Relaxed structures from a DFT study of W on Zn's site in ZnInGaO4 (R3m); ordered model

They can include metastable forms, forms that only their symmetry keeps from distorting, and reference structures, such as a clean host or a free molecule. Many lattices were held, and may come from another functional.

A supercell with the defect (9 Ga, 9 In, 36 O, 1 W and 8 Zn atoms, charge +4), relaxed in r2SCAN:
63
Lattice="-4.9757 -8.6182 0 -9.9514 0 0 3.3171 -3.8303 -8.603" pbc="T T T"
Zn -3.436 -9.514 -8.593
Zn -4.982 -6.836 -8.592
Zn -1.639 -6.691 -8.585
O -1.649 -10.685 -8.287
O -5.1 -4.703 -8.286
O 1.774 -4.72 -8.275
O -8.278 -10.524 -8.067
O -5.007 -10.538 -8.042
O -6.654 -7.685 -8.042
O -3.299 -7.65 -8.039
O 0.01 -7.644 -8.041
O -1.64 -4.786 -8.042
O -6.642 -3.836 -6.338
O -10.026 -9.612 -6.236
O -3.251 -9.621 -6.198
O -8.285 -6.627 -6.164
O -4.981 -6.626 -6.198
O -3.384 -3.879 -6.235
O 0.071 -3.864 -6.165
Ga -8.325 -10.553 -6.117
Ga -4.97 -10.547 -6.082
Ga -9.956 -7.659 -6.078
Ga -6.642 -7.652 -6.082
Ga -3.308 -7.657 -6.079
O -1.663 -6.707 -6.062
Ga -1.658 -4.794 -6.077
O -6.647 -9.585 -6.02
Ga -11.599 -10.53 -5.89
Ga -4.966 -4.782 -5.89
Ga -8.302 -4.795 -5.84
O -3.408 -1.968 -4.187
O -9.912 -7.696 -4.148
O -3.39 -7.703 -4.13
O -6.594 -7.634 -4.123
O -5.038 -4.722 -4.052
O -1.669 -4.737 -4.148
O -6.608 -2.003 -4.051
O 0.044 -1.895 -4.123
O -8.227 -4.75 -4
In -6.707 -9.619 -3.267
In -13.215 -9.608 -3.093
In -11.601 -6.698 -3.128
In -4.977 -6.641 -3.093
In -9.935 -9.578 -3.007
In -8.288 -6.719 -3.006
In -9.962 -3.819 -3.005
In -3.311 -3.816 -3.007
In -6.628 -3.828 -2.82
O -11.628 -8.605 -2.014
O -8.231 -8.648 -2.012
O -9.965 -5.754 -2.012
O -3.315 -5.768 -2.014
O -1.652 -2.805 -2.012
O -4.984 -8.623 -1.85
O -6.607 -5.802 -1.925
O -4.94 -2.852 -1.932
O -8.327 -2.822 -1.925
Zn -8.396 -8.564 -0.07
Zn -11.467 -8.548 -0.071
Zn -13.136 -5.656 -0.071
Zn -9.956 -5.748 -0.053
Zn -11.616 -2.99 -0.07
W -4.985 -8.624 -0.031

A supercell with the defect (25 Ga, 25 In, 100 O, 1 W and 24 Zn atoms, charge +4), relaxed in r2SCAN:
175
Lattice="-8.2929 -4.7879 8.603 0 9.5758 8.603 -8.2929 4.7879 -8.603" pbc="T T T"
O -8.292 4.789 -6.318
Ga -9.953 3.829 -5.812
Ga -6.63 3.829 -5.812
Ga -8.292 6.707 -5.812
O -9.88 3.871 -3.98
O -6.703 3.871 -3.98
O -8.292 6.623 -3.98
In -13.252 1.925 -3.1
In -3.332 1.925 -3.099
In -8.292 10.516 -3.099
In -9.942 1.899 -2.954
In -6.641 1.899 -2.954
In -11.62 4.804 -2.954
In -4.964 4.804 -2.954
In -9.969 7.663 -2.954
In -6.614 7.663 -2.954
In -8.292 4.788 -2.742
O -11.629 2.862 -1.966
O -4.954 2.862 -1.966
O -8.292 8.642 -1.966
O -8.292 2.826 -1.886
O -9.991 5.77 -1.886
O -6.592 5.77 -1.886
Zn -13.099 0.066 -0.094
Zn -3.482 0.065 -0.094
Zn -14.784 2.988 -0.095
Zn -1.797 2.987 -0.093
Zn -9.978 11.315 -0.093
Zn -6.605 11.315 -0.093
Zn -11.591 2.884 0.01
Zn -4.992 2.883 0.01
Zn -8.292 8.599 0.01
Zn -8.291 2.849 0.092
Zn -9.971 5.759 0.092
Zn -6.612 5.758 0.092
O -13.287 1.905 0.54
O -3.296 1.905 0.54
O -8.292 10.557 0.54
O -9.974 1.889 0.56
O -6.609 1.889 0.56
O -11.644 4.781 0.56
O -8.291 4.789 0.551
O -4.939 4.781 0.56
O -9.961 7.696 0.56
O -6.622 7.696 0.56
O -13.358 -0.046 2.405
O -3.225 -0.046 2.404
O -15.012 2.818 2.405
O -1.571 2.818 2.404
O -9.945 11.594 2.404
O -6.638 11.594 2.404
Ga -11.621 -0.971 2.524
Ga -4.962 -0.971 2.523
Ga -8.292 -0.946 2.497
O -9.971 -0.014 2.499
O -6.612 -0.014 2.499
Ga -13.301 1.896 2.529
Ga -9.967 1.906 2.525
Ga -6.616 1.906 2.525
Ga -3.282 1.896 2.529
O -11.65 2.849 2.499
O -4.933 2.849 2.499
O -8.292 2.859 2.476
Ga -14.944 4.785 2.524
Ga -11.625 4.779 2.525
Ga -8.292 4.788 2.525
Ga -4.958 4.778 2.525
Ga -1.639 4.785 2.524
O -13.291 5.735 2.499
O -3.292 5.735 2.499
O -9.962 5.753 2.476
O -6.621 5.753 2.476
Ga -13.258 7.656 2.497
Ga -9.95 7.681 2.525
Ga -6.633 7.681 2.525
Ga -3.325 7.656 2.498
O -11.611 8.645 2.499
O -4.972 8.645 2.499
O -8.292 8.667 2.499
Ga -11.615 10.552 2.523
Ga -8.292 10.573 2.529
Ga -4.968 10.552 2.523
O -8.292 -0.882 4.446
O -13.203 7.624 4.446
O -3.381 7.624 4.446
O -11.66 -0.925 4.469
O -4.923 -0.925 4.469
O -13.32 1.885 4.471
O -9.959 1.928 4.462
O -6.624 1.928 4.462
O -3.263 1.885 4.47
O -14.924 4.728 4.469
O -1.659 4.728 4.469
O -11.603 4.775 4.462
O -8.292 4.788 4.458
O -4.981 4.775 4.462
O -9.935 7.663 4.462
O -6.648 7.663 4.462
O -11.555 10.563 4.469
O -8.292 10.595 4.47
O -5.028 10.563 4.469
In -8.292 -2.775 5.409
In -14.842 8.571 5.409
In -1.741 8.571 5.408
In -9.959 0.033 5.526
In -6.624 0.033 5.525
In -11.608 2.874 5.532
In -8.292 2.882 5.536
In -4.976 2.874 5.532
In -13.244 5.722 5.526
In -9.943 5.742 5.536
In -6.641 5.742 5.536
In -3.339 5.722 5.526
In -11.576 8.611 5.525
In -8.292 8.617 5.532
In -5.007 8.611 5.525
O -9.938 -1.919 6.571
O -6.645 -1.919 6.571
O -11.59 0.975 6.627
O -8.292 0.963 6.596
O -4.993 0.975 6.627
O -13.244 3.839 6.627
O -9.95 3.831 6.597
O -6.634 3.831 6.597
O -3.34 3.839 6.627
O -14.924 6.717 6.572
O -11.605 6.701 6.596
O -8.292 6.703 6.597
O -4.979 6.701 6.596
O -1.66 6.717 6.572
O -13.277 9.568 6.571
O -9.946 9.552 6.627
O -6.638 9.552 6.627
O -3.306 9.568 6.571
Zn -11.601 0.983 8.601
Zn -8.292 0.997 8.552
Zn -4.982 0.984 8.601
Zn -13.242 3.826 8.602
Zn -9.94 3.837 8.552
Zn -6.645 3.837 8.552
Zn -3.342 3.826 8.601
Zn -11.576 6.685 8.552
Zn -8.292 6.691 8.552
Zn -5.008 6.685 8.552
Zn -9.932 9.557 8.601
Zn -6.65 9.556 8.601
O -8.291 -3.017 8.884
O -15.051 8.692 8.884
O -1.532 8.692 8.884
O -9.924 0.012 9.158
O -6.659 0.012 9.158
O -11.585 2.887 9.156
O -8.292 2.888 9.163
O -4.999 2.888 9.156
O -9.938 5.739 9.163
O -6.646 5.739 9.163
O -13.245 5.764 9.158
O -3.338 5.764 9.158
O -11.612 8.591 9.158
O -8.291 8.591 9.155
O -4.97 8.59 9.157
Ga -8.292 2.886 11.111
Ga -9.94 5.74 11.111
Ga -6.644 5.74 11.111
O -8.292 0.976 11.158
O -9.954 3.829 11.179
O -6.629 3.829 11.179
O -11.593 6.695 11.158
O -8.292 6.708 11.178
O -4.99 6.695 11.158
O -8.292 2.907 13.112
O -9.921 5.729 13.112
O -6.662 5.729 13.112
O -8.292 4.789 15.338
W -8.291 4.789 17.15

A supercell with the defect (9 Ga, 9 In, 36 O, 1 W and 8 Zn atoms, charge +4), relaxed in HSE06:
63
Lattice="-4.9688 -8.6062 0 -9.9376 0 0 3.3125 -3.825 -8.6122" pbc="T T T"
Zn -1.634 -6.68 -8.606
O -1.644 -10.673 -8.302
O -5.095 -4.693 -8.302
O 1.782 -4.707 -8.3
O -8.268 -10.51 -8.075
O -4.992 -10.521 -8.049
O -6.64 -7.668 -8.049
O -3.296 -7.64 -8.045
O 0.016 -7.634 -8.048
O -1.636 -4.773 -8.048
O -6.631 -3.829 -6.347
O -10.013 -9.599 -6.232
O -3.243 -9.607 -6.194
O -8.269 -6.613 -6.162
O -4.972 -6.612 -6.194
O -3.381 -3.873 -6.232
O 0.077 -3.856 -6.162
Ga -8.312 -10.537 -6.128
Ga -4.96 -10.53 -6.091
Ga -9.941 -7.645 -6.087
Ga -6.63 -7.638 -6.091
Ga -3.301 -7.644 -6.087
O -1.66 -6.697 -6.074
Ga -1.654 -4.787 -6.087
O -6.635 -9.569 -6.036
Ga -11.581 -10.511 -5.887
Ga -4.955 -4.775 -5.888
Ga -8.29 -4.787 -5.836
O -9.899 -7.68 -4.159
O -1.663 -4.733 -4.159
O -3.398 -1.962 -4.197
O -3.382 -7.69 -4.136
O -6.58 -7.628 -4.128
O -5.029 -4.715 -4.059
O -6.598 -1.998 -4.058
O 0.042 -1.885 -4.127
O -8.214 -4.743 -4.007
In -6.7 -9.606 -3.278
In -13.194 -9.593 -3.107
In -11.581 -6.686 -3.139
In -4.967 -6.63 -3.107
In -9.919 -9.563 -3.026
In -8.275 -6.709 -3.021
In -9.947 -3.813 -3.021
In -3.304 -3.809 -3.027
In -6.616 -3.82 -2.834
O -11.606 -8.593 -2.038
O -8.223 -8.633 -2.035
O -3.307 -5.754 -2.038
O -9.947 -5.743 -2.028
O -4.93 -2.847 -1.953
O -1.65 -2.805 -2.036
O -6.597 -5.789 -1.949
O -8.312 -2.819 -1.949
O -4.965 -8.604 -1.844
Zn -11.45 -8.534 -0.088
Zn -8.385 -8.547 -0.087
Zn -9.939 -5.737 -0.058
Zn -13.116 -5.647 -0.088
Zn -11.595 -2.987 -0.088
W -4.972 -8.608 -0.033
Zn -6.74 -5.674 -0.007
Zn -8.284 -2.999 -0.007

A supercell with the defect (9 Ga, 9 In, 36 O, 1 W and 8 Zn atoms, charge +4), relaxed in PBEsol:
63
Lattice="-4.9748 -8.6167 0 -9.9497 0 0 3.3166 -3.8296 -8.5971" pbc="T T T"
Zn -3.431 -9.511 -8.59
Zn -4.979 -6.83 -8.59
Zn -1.636 -6.687 -8.586
O -1.645 -10.672 -8.29
O -5.088 -4.704 -8.29
O 1.767 -4.723 -8.276
O -8.271 -10.518 -8.068
O -5.007 -10.53 -8.044
O -6.65 -7.686 -8.044
O -3.294 -7.645 -8.04
O 0.012 -7.64 -8.044
O -1.637 -4.783 -8.045
O -6.638 -3.834 -6.347
O -10.025 -9.61 -6.247
O -3.247 -9.619 -6.208
O -8.281 -6.622 -6.173
O -4.978 -6.621 -6.208
O -3.384 -3.878 -6.247
O 0.075 -3.862 -6.174
Ga -8.322 -10.55 -6.118
Ga -4.966 -10.543 -6.083
Ga -9.952 -7.655 -6.08
Ga -3.304 -7.653 -6.08
Ga -6.638 -7.648 -6.083
O -1.66 -6.704 -6.062
Ga -1.655 -4.792 -6.08
O -6.643 -9.582 -6.01
Ga -11.595 -10.525 -5.886
Ga -4.962 -4.78 -5.887
Ga -8.3 -4.793 -5.838
O -9.907 -7.694 -4.151
O -1.666 -4.733 -4.151
O -3.41 -1.969 -4.189
O -3.386 -7.7 -4.131
O -6.591 -7.627 -4.124
O 0.049 -1.895 -4.124
O -8.223 -4.748 -4
O -5.034 -4.719 -4.05
O -6.604 -2.001 -4.049
In -6.704 -9.615 -3.276
In -13.211 -9.604 -3.091
In -11.596 -6.695 -3.135
In -4.973 -6.639 -3.091
In -9.932 -9.574 -3.007
In -8.284 -6.716 -3.008
In -9.958 -3.817 -3.008
In -3.307 -3.814 -3.008
In -6.625 -3.826 -2.82
O -11.623 -8.599 -2.018
O -8.226 -8.645 -2.017
O -9.962 -5.752 -2.02
O -3.309 -5.766 -2.018
O -1.65 -2.802 -2.018
O -4.982 -8.621 -1.861
O -6.604 -5.799 -1.928
O -8.324 -2.82 -1.928
O -4.936 -2.85 -1.937
Zn -8.39 -8.558 -0.075
Zn -11.467 -8.544 -0.074
Zn -13.133 -5.655 -0.074
Zn -9.952 -5.745 -0.064
Zn -11.608 -2.986 -0.076
W -4.982 -8.621 -0.032
